Orthorhombic CaCuOTe from first principles

CaCuOTe was built from CaCoOS (Cmcm; itself made from BaCoSO by substitution) by replacing Co by Cu, then replacing S by Te.

VASP relaxed the cell in PBE, with PBE PAW potentials (O, Ca_sv, Cu, Te), a 520 eV cutoff, Gaussian smearing of 0.1 eV. A copy was also relaxed with the machine-learned potential MACE-MPA-0.

Computing times, on virtual CPUs of a shared server
Method | k-points | One run
PBE (VASP) | 12×12×7 | 3.1 min on 8 CPUs
revTPSS (VASP) | 12×12×7 | 15 min on 16 CPUs
MACE-MPA-0 | n/a | under 1 s on 1 CPU
One run is the wall time to compute the 8-atom cell from scratch, at fixed geometry with those k-points, plus any analysis of its bands, orbitals and charges, which differs between methods.

The density of states is a broadened average over interpolated bands, and can be 20% or more from the value at the Fermi level itself.

{"space_group": "Cmcm (No. 63)", "abc_angstrom": [3.491, 14.616, 5.855], "angles": [90, 90, 90], "sites": [["O", "4a", 0, 0, 0], ["Te", "4c", 0, 0.7265, 0.25], ["Ca", "4c", 0, 0.4348, 0.25], ["Cu", "4c", 0, 0.1011, 0.25]]}

At 0 K, MACE-MPA-0 finds it unstable, with imaginary vibration at the zone centre (down to 37i cm⁻¹).

Method | Formation energy (eV/atom) | Volume per atom (Å³) | Density of states at E_F (states/eV per atom)
PBE | −1.242 | 18.68 | 0.24
MACE-MPA-0 | −1.311 | 18.99 | n/a

It has no band gap in PBE, and the states at the Fermi level are mainly Te p and Cu d.